Relaxed structures: MoReS2Se2

In MoReS2Se2, every Re atom was replaced by Nb, Ta or W. Each began in the structure of MoReS2Se2, and the atoms and the lattice relaxed within its symmetry.

MoTaS2Se2 (P-6m2), held on the lattice of MoReS2Se2, relaxed in PBE+D3(BJ) (GPAW):
{"group": "P-6m2", "cell": {"a": 3.151, "c": 12.522}, "sites": [["Mo", "1b", 0, 0, 0.5], ["S", "2h", "1/3", "2/3", 0.3751], ["Se", "2g", 0, 0, 0.144], ["Ta", "1c", "1/3", "2/3", 0]]}
